Trigonal Zn2InN from first principles

Zn2InN was modelled from Mg2InN (R-3m) by replacing Mg by Zn.

How was it computed?
Our DFT code relaxed the cell in r2SCAN, with our DFT code's soft PAW datasets, plane waves to 500 eV, Gaussian smearing of 0.1 eV. A copy was also relaxed with the hybrid HSE06 (our DFT code).

Computing times, on virtual CPUs of a shared AMD EPYC server
Method | k-points | One run
r2SCAN (our DFT code) | 13×13×13 | 43 s on 1 CPU
r2SCAN+SOC (our DFT code) | 13×13×13 | 99 s on 1 CPU
HSE03 (our DFT code) | 11×11×11 | 29 s on 8 CPUs
HSE06 (our DFT code) | 11×11×11 | 26 s on 8 CPUs
RPA@r2SCAN (VASP) | n/a | not given
One run is the wall time to compute the 4-atom cell from scratch, at fixed geometry with those k-points, plus any analysis of its bands, orbitals and charges, which differs between methods. The RPA's time for a cell covers about twenty starts of its program, on the primitive cell and several k-meshes, which count as one run.

The plasma energy is the unscreened one, from the bands' slopes on the Fermi surface, which was sampled on a fine grid of its own, and not on the k-mesh. It is not the plasmon's energy, which is shifted by transitions between bands. Among metals that have been measured, Drude fits to optical data mostly come within 10% of such values for simple and noble metals. They are up to about 40% lower for transition metals and their compounds, and lower still for strongly correlated ones. The mean over directions is a root mean square, and can be far from the value in any one direction: here the values in the basal plane and along c differ by a factor of up to 1.6. The resistivity is only the part that phonons cause in a perfect, ordered crystal, by the Boltzmann equation with harmonic phonons and no thermal expansion. In tests, half of 74 compounds measured 1.1 to 2 times r2SCAN's value, or 1.2 to 2.1 times PBEsol's, in part from their defects. A quarter measured more, carbides often several times as much, and a few about a third less than was computed. The mean over directions is the inverse of the mean conductivity, and is near a polycrystal's value. HSE06 tends to make a metal's bands too wide and its moments too large, so a GGA is often nearer to measurement.

Where are the atoms?
The crystal is trigonal (R-3m). Its primitive cell in POSCAR format:
Zn2InN
1.0
-3.186 0 0
1.593 -2.7592 0
1.593 0.9197 6.8347
N Zn In
1 2 1
Direct
0 0.5 0.5
0.434 0.217 0.651
0.566 0.783 0.349
0 0 0

What does the calculation predict?
Property | Method and value
Formation energy (eV/atom) | r2SCAN gives 0.141, HSE06 gives 0.215
Volume per atom (Å³) | r2SCAN gives 15.02, HSE06 gives 15.45
Resistivity from phonons at 300 K (mean over directions), in μΩ cm | r2SCAN gives 40.3
Drude plasma energy (mean over directions), in eV | r2SCAN gives 4.87

It has no band gap in r2SCAN, and the states at the Fermi level are mainly In p and N p. It has none in HSE03 or HSE06 either.

What is known of its stability?
At 0 K, r2SCAN finds no imaginary vibration in a supercell of 500 atoms. In r2SCAN it is unstable against its elements. The RPA's numerical error is about 5 meV per atom in a crystal with a clear gap and 15 in one without, or at times three times that, so it doesn't resolve smaller differences. In RPA@r2SCAN (VASP), at the r2SCAN geometry, this crystal's formation energy from the elements is 0.145 eV/atom.